Relaxed structures: BeO

In BeO, one Be atom in 32 was replaced by Cd or Pt. All runs used one cell of 64 atoms, in which the atoms and the lattice relaxed.

Cd substituting for Be in BeO (P42/mnm), 1 in 32, relaxed in HSE06:
{"group": "Fmm2", "cell": {"a": 10.836, "b": 13.074, "c": 13.218}, "sites": [["Be", "4a", 0, 0, 0.0979], ["Be", "4a", 0, 0, 0.4135], ["Be", "4a", 0, 0, 0.5826], ["Be", "8b", 0.25, 0.25, 0.1645], ["Be", "8b", 0.25, 0.25, 0.3374], ["Be", "8c", 0, 0.2477, 0.6637], ["Be", "8c", 0, 0.2484, 0.8375], ["Be", "8d", 0.2414, 0, 0.4105], ["Be", "8d", 0.248, 0, 0.0843], ["Be", "16e", 0.1238, 0.0874, 0.2513], ["Be", "16e", 0.1254, 0.1619, 0.4996], ["Be", "16e", 0.1257, 0.1673, 0.0069], ["Be", "16e", 0.1325, 0.0871, 0.7415], ["Cd", "4a", 0, 0, 0.9057], ["O", "8c", 0, 0.0944, 0.4982], ["O", "8c", 0, 0.1059, 0.0256], ["O", "8c", 0, 0.1515, 0.751], ["O", "8c", 0, 0.1584, 0.2501], ["O", "8d", 0.1185, 0, 0.3447], ["O", "8d", 0.1252, 0, 0.6481], ["O", "8d", 0.1277, 0, 0.1597], ["O", "8d", 0.1571, 0, 0.8256], ["O", "16e", 0.1247, 0.2488, 0.9072], ["O", "16e", 0.1267, 0.2436, 0.596], ["O", "16e", 0.2463, 0.1578, 0.2486], ["O", "16e", 0.248, 0.0941, 0.9985]]}

Cd substituting for Be in BeO (P42/mnm), 1 in 32, relaxed in PBEsol:
{"group": "Fmm2", "cell": {"a": 10.871, "b": 13.102, "c": 13.245}, "sites": [["Be", "4a", 0, 0, 0.0978], ["Be", "4a", 0, 0, 0.4135], ["Be", "4a", 0, 0, 0.5826], ["Be", "8b", 0.25, 0.25, 0.1644], ["Be", "8b", 0.25, 0.25, 0.3374], ["Be", "8c", 0, 0.2479, 0.6635], ["Be", "8c", 0, 0.2483, 0.8375], ["Be", "8d", 0.2416, 0, 0.4108], ["Be", "8d", 0.2479, 0, 0.0845], ["Be", "16e", 0.1239, 0.0874, 0.2514], ["Be", "16e", 0.1254, 0.1618, 0.4995], ["Be", "16e", 0.1259, 0.1671, 0.0066], ["Be", "16e", 0.1321, 0.0873, 0.7415], ["Cd", "4a", 0, 0, 0.9057], ["O", "8c", 0, 0.0945, 0.4981], ["O", "8c", 0, 0.1059, 0.0259], ["O", "8c", 0, 0.1516, 0.7508], ["O", "8c", 0, 0.1583, 0.2501], ["O", "8d", 0.1187, 0, 0.3448], ["O", "8d", 0.1251, 0, 0.6482], ["O", "8d", 0.1278, 0, 0.1597], ["O", "8d", 0.157, 0, 0.8258], ["O", "16e", 0.1247, 0.2488, 0.9071], ["O", "16e", 0.1267, 0.2436, 0.596], ["O", "16e", 0.2464, 0.1578, 0.2487], ["O", "16e", 0.248, 0.0941, 0.9986]]}

Cd substituting for Be in BeO (P42/mnm), 1 in 32, relaxed in r2SCAN:
{"group": "Fmm2", "cell": {"a": 10.86, "b": 13.093, "c": 13.238}, "sites": [["Be", "4a", 0, 0, 0.0978], ["Be", "4a", 0, 0, 0.4135], ["Be", "4a", 0, 0, 0.5826], ["Be", "8b", 0.25, 0.25, 0.1644], ["Be", "8b", 0.25, 0.25, 0.3374], ["Be", "8c", 0, 0.2477, 0.6637], ["Be", "8c", 0, 0.2483, 0.8375], ["Be", "8d", 0.2414, 0, 0.4105], ["Be", "8d", 0.2479, 0, 0.0843], ["Be", "16e", 0.1238, 0.0874, 0.2513], ["Be", "16e", 0.1254, 0.1619, 0.4996], ["Be", "16e", 0.1257, 0.1672, 0.0069], ["Be", "16e", 0.1325, 0.0871, 0.7416], ["Cd", "4a", 0, 0, 0.9054], ["O", "8c", 0, 0.0945, 0.4982], ["O", "8c", 0, 0.1059, 0.0257], ["O", "8c", 0, 0.1512, 0.7511], ["O", "8c", 0, 0.1583, 0.2501], ["O", "8d", 0.1185, 0, 0.3449], ["O", "8d", 0.1252, 0, 0.648], ["O", "8d", 0.1277, 0, 0.1596], ["O", "8d", 0.1574, 0, 0.8256], ["O", "16e", 0.1247, 0.2488, 0.907], ["O", "16e", 0.1267, 0.2436, 0.5961], ["O", "16e", 0.2463, 0.1577, 0.2486], ["O", "16e", 0.248, 0.0942, 0.9985]]}

Pt substituting for Be in BeO (P42/mnm), 1 in 32, spin-polarized, relaxed in HSE06:
{"group": "Fmm2", "cell": {"a": 10.778, "b": 13.078, "c": 13.273}, "sites": [["Be", "4a", 0, 0, 0.1034], ["Be", "4a", 0, 0, 0.413], ["Be", "4a", 0, 0, 0.581], ["Be", "8b", 0.25, 0.25, 0.1644], ["Be", "8b", 0.25, 0.25, 0.3372], ["Be", "8c", 0, 0.2476, 0.8366], ["Be", "8c", 0, 0.2488, 0.663], ["Be", "8d", 0.2458, 0, 0.4099], ["Be", "8d", 0.2485, 0, 0.0839], ["Be", "16e", 0.1249, 0.0873, 0.2521], ["Be", "16e", 0.1255, 0.162, 0.499], ["Be", "16e", 0.1263, 0.1671, 0.0063], ["Be", "16e", 0.1298, 0.0877, 0.7403], ["O", "8c", 0, 0.0946, 0.4971], ["O", "8c", 0, 0.1057, 0.0325], ["O", "8c", 0, 0.1536, 0.7477], ["O", "8c", 0, 0.1576, 0.2505], ["O", "8d", 0.1209, 0, 0.3451], ["O", "8d", 0.1245, 0, 0.6472], ["O", "8d", 0.1295, 0, 0.1613], ["O", "8d", 0.15, 0, 0.8236], ["O", "16e", 0.1243, 0.2484, 0.9071], ["O", "16e", 0.127, 0.2439, 0.5951], ["O", "16e", 0.2474, 0.1579, 0.2489], ["O", "16e", 0.2477, 0.0939, 0.998], ["Pt", "4a", 0, 0, 0.9156]]}

Pt substituting for Be in BeO (P42/mnm), 1 in 32, spin-polarized, relaxed in PBEsol:
{"group": "Fmm2", "cell": {"a": 10.809, "b": 13.103, "c": 13.318}, "sites": [["Be", "4a", 0, 0, 0.1033], ["Be", "4a", 0, 0, 0.4129], ["Be", "4a", 0, 0, 0.581], ["Be", "8b", 0.25, 0.25, 0.1642], ["Be", "8b", 0.25, 0.25, 0.3371], ["Be", "8c", 0, 0.2473, 0.8367], ["Be", "8c", 0, 0.2493, 0.6627], ["Be", "8d", 0.2465, 0, 0.4104], ["Be", "8d", 0.2482, 0, 0.0841], ["Be", "16e", 0.1252, 0.0874, 0.2522], ["Be", "16e", 0.1253, 0.1621, 0.4989], ["Be", "16e", 0.1264, 0.1668, 0.0058], ["Be", "16e", 0.129, 0.0879, 0.7401], ["O", "8c", 0, 0.0945, 0.497], ["O", "8c", 0, 0.106, 0.0334], ["O", "8c", 0, 0.154, 0.7474], ["O", "8c", 0, 0.1574, 0.2506], ["O", "8d", 0.1213, 0, 0.3451], ["O", "8d", 0.1246, 0, 0.6471], ["O", "8d", 0.1295, 0, 0.1614], ["O", "8d", 0.1495, 0, 0.8239], ["O", "16e", 0.1244, 0.2483, 0.907], ["O", "16e", 0.1271, 0.2439, 0.5951], ["O", "16e", 0.2478, 0.1578, 0.2489], ["O", "16e", 0.2479, 0.094, 0.998], ["Pt", "4a", 0, 0, 0.9163]]}

Pt substituting for Be in BeO (P42/mnm), 1 in 32, spin-polarized, relaxed in r2SCAN:
{"group": "Fmm2", "cell": {"a": 10.802, "b": 13.099, "c": 13.312}, "sites": [["Be", "4a", 0, 0, 0.1034], ["Be", "4a", 0, 0, 0.4129], ["Be", "4a", 0, 0, 0.581], ["Be", "8b", 0.25, 0.25, 0.1643], ["Be", "8b", 0.25, 0.25, 0.3372], ["Be", "8c", 0, 0.2474, 0.8367], ["Be", "8c", 0, 0.2488, 0.6629], ["Be", "8d", 0.2459, 0, 0.4101], ["Be", "8d", 0.2484, 0, 0.084], ["Be", "16e", 0.125, 0.0874, 0.252], ["Be", "16e", 0.1254, 0.1621, 0.499], ["Be", "16e", 0.1263, 0.1669, 0.0062], ["Be", "16e", 0.1295, 0.0877, 0.7402], ["O", "8c", 0, 0.0945, 0.497], ["O", "8c", 0, 0.1059, 0.0332], ["O", "8c", 0, 0.1536, 0.7477], ["O", "8c", 0, 0.1576, 0.2505], ["O", "8d", 0.121, 0, 0.3451], ["O", "8d", 0.1245, 0, 0.6469], ["O", "8d", 0.1295, 0, 0.1613], ["O", "8d", 0.1504, 0, 0.8235], ["O", "16e", 0.1244, 0.2483, 0.9071], ["O", "16e", 0.127, 0.2439, 0.5951], ["O", "16e", 0.2475, 0.1578, 0.2488], ["O", "16e", 0.2477, 0.094, 0.998], ["Pt", "4a", 0, 0, 0.9156]]}
